Relaxed structures: Sc2Hf5ZrN2

Biaxial strain was applied to Sc2Hf5ZrN2 in the (100) plane. Positive strain is tensile. Indices refer to the conventional cell of the ordered crystal (Amm2). The atoms and the rest of the lattice relaxed, so that the only stress is the imposed one.

Sc2Hf5ZrN2 (Amm2), relaxed in PBE (CP2K):
{"group": "Amm2", "cell": {"a": 9.671, "b": 3.191, "c": 12.089}, "sites": [["Hf", "2a", 0, 0, 0.0115], ["Hf", "4c", 0.2409, 0, 0.3768], ["Hf", "4c", 0.2571, 0, 0.6231], ["N", "4c", 0.2469, 0, 0.9997], ["Sc", "2a", 0, 0, 0.7488], ["Sc", "2b", 0.5, 0, 0.2499], ["Zr", "2b", 0.5, 0, 0.9905]]}

Sc2Hf5ZrN2 (Amm2), -0.75% biaxial strain in the (100) plane, relaxed in PBEsol (VASP):
{"group": "Amm2", "cell": {"a": 9.556, "b": 3.141, "c": 11.891}, "sites": [["Hf", "2a", 0, 0, 0.011], ["Hf", "4c", 0.2407, 0, 0.3756], ["Hf", "4c", 0.2565, 0, 0.6243], ["N", "4c", 0.2472, 0, 0.9999], ["Sc", "2a", 0, 0, 0.749], ["Sc", "2b", 0.5, 0, 0.2499], ["Zr", "2b", 0.5, 0, 0.9904]]}

Sc2Hf5ZrN2 (Amm2), -0.75% biaxial strain in the (100) plane, relaxed in PBE (CP2K):
{"group": "Amm2", "cell": {"a": 9.726, "b": 3.167, "c": 11.998}, "sites": [["Hf", "2a", 0, 0, 0.0116], ["Hf", "4c", 0.2412, 0, 0.3759], ["Hf", "4c", 0.2568, 0, 0.624], ["N", "4c", 0.247, 0, 0.9998], ["Sc", "2a", 0, 0, 0.749], ["Sc", "2b", 0.5, 0, 0.2497], ["Zr", "2b", 0.5, 0, 0.9904]]}

Sc2Hf5ZrN2 (Amm2), -1.5% biaxial strain in the (100) plane, relaxed in PBEsol (VASP):
{"group": "Amm2", "cell": {"a": 9.607, "b": 3.117, "c": 11.802}, "sites": [["Hf", "2a", 0, 0, 0.0111], ["Hf", "4c", 0.2412, 0, 0.3747], ["Hf", "4c", 0.2562, 0, 0.6252], ["N", "4c", 0.2473, 0, 0.9999], ["Sc", "2a", 0, 0, 0.7492], ["Sc", "2b", 0.5, 0, 0.2497], ["Zr", "2b", 0.5, 0, 0.9903]]}

Sc2Hf5ZrN2 (Amm2), -1.5% biaxial strain in the (100) plane, relaxed in PBE (CP2K):
{"group": "Amm2", "cell": {"a": 9.779, "b": 3.143, "c": 11.907}, "sites": [["Hf", "2a", 0, 0, 0.0117], ["Hf", "4c", 0.2415, 0, 0.375], ["Hf", "4c", 0.2564, 0, 0.6248], ["N", "4c", 0.247, 0, 0.9997], ["Sc", "2a", 0, 0, 0.7493], ["Sc", "2b", 0.5, 0, 0.2495], ["Zr", "2b", 0.5, 0, 0.9903]]}

Sc2Hf5ZrN2 (Amm2), -2.25% biaxial strain in the (100) plane, relaxed in PBEsol (VASP):
{"group": "Amm2", "cell": {"a": 9.658, "b": 3.094, "c": 11.712}, "sites": [["Hf", "2a", 0, 0, 0.0112], ["Hf", "4c", 0.2416, 0, 0.3738], ["Hf", "4c", 0.2558, 0, 0.6261], ["N", "4c", 0.2473, 0, 0.9999], ["Sc", "2a", 0, 0, 0.7495], ["Sc", "2b", 0.5, 0, 0.2494], ["Zr", "2b", 0.5, 0, 0.9902]]}

Sc2Hf5ZrN2 (Amm2), -2.25% biaxial strain in the (100) plane, relaxed in PBE (CP2K):
{"group": "Amm2", "cell": {"a": 9.832, "b": 3.119, "c": 11.816}, "sites": [["Hf", "2a", 0, 0, 0.0117], ["Hf", "4c", 0.2421, 0, 0.3742], ["Hf", "4c", 0.2561, 0, 0.6256], ["N", "4c", 0.247, 0, 0.9998], ["Sc", "2a", 0, 0, 0.7496], ["Sc", "2b", 0.5, 0, 0.2493], ["Zr", "2b", 0.5, 0, 0.9903]]}

Sc2Hf5ZrN2 (Amm2), -2.25% biaxial strain in the (100) plane, other dimensions held, relaxed in PBEsol (VASP):
{"group": "Amm2", "cell": {"a": 9.503, "b": 3.094, "c": 11.712}, "sites": [["Hf", "2a", 0, 0, 0.0114], ["Hf", "4c", 0.241, 0, 0.3738], ["Hf", "4c", 0.2564, 0, 0.6261], ["N", "4c", 0.2473, 0, 0.9999], ["Sc", "2a", 0, 0, 0.7494], ["Sc", "2b", 0.5, 0, 0.2496], ["Zr", "2b", 0.5, 0, 0.9901]]}

Sc2Hf5ZrN2 (Amm2), -2.25% biaxial strain in the (100) plane, other dimensions held, relaxed in PBE (CP2K):
{"group": "Amm2", "cell": {"a": 9.671, "b": 3.119, "c": 11.816}, "sites": [["Hf", "2a", 0, 0, 0.0119], ["Hf", "4c", 0.2415, 0, 0.3741], ["Hf", "4c", 0.2566, 0, 0.6257], ["N", "4c", 0.2469, 0, 0.9998], ["Sc", "2a", 0, 0, 0.7494], ["Sc", "2b", 0.5, 0, 0.2494], ["Zr", "2b", 0.5, 0, 0.9902]]}
